Computed properties of KReBr6 (R-3)

The starting structure is a calculated one from the Alexandria database (agm003763166).

VASP relaxed the cell in r2SCAN, with PBE PAW potentials (K_sv, Br, Re), a 450 eV cutoff, Gaussian smearing of 0.1 eV. That geometry also served for PBEsol+SOC (VASP). A copy was also relaxed with PBEsol (GPAW).

Computing times, on virtual CPUs of a shared Intel Xeon server
Method | k-points | One run
r2SCAN (VASP) | 6×6×6 | not given
r2SCAN (GPAW) | 6×6×6 | 5.3 min on 8 CPUs
PBEsol (GPAW) | 6×6×6 | 2.6 min on 6 CPUs
PBEsol+SOC (VASP) | 6×6×6 | not given
OFR2 (VASP) | 6×6×6 | not given
revTPSS (VASP) | 6×6×6 | not given
One run is the wall time to compute the 8-atom cell from scratch, at fixed geometry with those k-points, plus any analysis of its bands, orbitals and charges, which differs between methods.

r2SCAN tends to overstate a metal's moments. r2SCAN often misses the gap of magnetic compounds like this one. The formation energy's elemental references include the Br2 molecule. The density of states is a broadened average over interpolated bands, and can be 20% or more from the value at the Fermi level itself. The spins were started parallel, and another order may lie lower.

Property | Method and value
Formation energy (eV/atom) | r2SCAN gives −0.899, PBEsol gives −0.780
Spin moment per atom (μB) | r2SCAN gives 0.25, PBEsol gives 0.25, PBEsol+SOC gives 0.23
Volume per atom (Å³) | r2SCAN gives 33.38, PBEsol gives 31.79
Density of states at E_F (states/eV per atom) | r2SCAN gives 0.50, PBEsol gives 0.53, PBEsol+SOC gives 0.57

It has no band gap in r2SCAN, and the states at the Fermi level are mainly Re d and Br p. The machine-learned potential PET-OMat-S disagrees on the volume per atom, giving 35.99 Å³.

At 0 K, the machine-learned potential PET-OMat-S finds a vibration that is very soft or unstable.

The crystal is trigonal (R-3). Its primitive cell in extended XYZ format, in Å:
8
Lattice="3.4921 2.0162 -6.3211 0 -4.0324 -6.3211 -3.4921 2.0162 -6.3211" pbc="T T T"
K 0 0 0
Br -1.995 0.429 -10.899
Br 1.995 -0.429 -8.065
Br 0.626 -1.942 -10.899
Br -0.626 1.942 -8.065
Br 1.369 1.513 -10.899
Br -1.369 -1.513 -8.065
Re 0 0 -9.482